Relaxed structures: InAs

Films of InAs with (10-10) faces were cut to different thicknesses. Each has the bulk's composition, and bare surfaces. The in-plane lattice was held at the bulk's, and all atoms relaxed.

The (10-10) surface of InAs (P63mc), 3.7 Å film, relaxed in PBEsol (GPAW):
4
Lattice="4.2887 0 0 0 7.0472 0 0 0 14.238" pbc="T T F"
As 2.144 4.567 6.104
In 0 3.368 6.976
In 2.144 6.891 7.262
As 0 1.044 8.134

The (10-10) surface of InAs (P63mc), 7.4 Å film, relaxed in PBEsol (GPAW):
8
Lattice="4.2887 0 0 0 7.0472 0 0 0 17.9521" pbc="T T F"
As 2.144 4.362 6.18
In 2.144 6.741 7.114
In 0 3.74 7.598
As 0 1.028 7.784
As 0 4.551 10.168
In 0 0.216 10.354
In 2.144 3.218 10.838
As 2.144 0.838 11.772

The (10-10) surface of InAs (P63mc), 11.1 Å film, relaxed in PBEsol (GPAW):
12
Lattice="4.2887 0 0 0 7.0472 0 0 0 21.6661" pbc="T T F"
As 2.144 4.313 6.188
In 2.144 6.697 7.092
In 0 3.7 7.611
As 0 0.995 7.759
As 0 4.487 10.151
In 0 0.09 10.275
In 2.144 3.614 11.391
As 2.144 0.963 11.515
As 2.144 4.519 13.907
In 2.144 0.176 14.055
In 0 3.173 14.574
As 0 0.79 15.479

The (10-10) surface of InAs (P63mc), 14.9 Å film, relaxed in PBEsol (GPAW):
16
Lattice="4.2887 0 0 0 7.0472 0 0 0 25.3802" pbc="T T F"
As 2.144 4.289 6.194
In 2.144 6.677 7.085
In 0 3.685 7.622
As 0 0.977 7.748
As 0 4.46 10.165
In 0 0.058 10.256
In 2.144 3.595 11.411
As 2.144 0.953 11.484
As 2.144 4.476 13.896
In 2.144 0.072 13.969
In 0 3.581 15.125
As 0 0.936 15.215
As 0 4.501 17.633
In 0 0.162 17.758
In 2.144 3.153 18.296
As 2.144 0.765 19.186
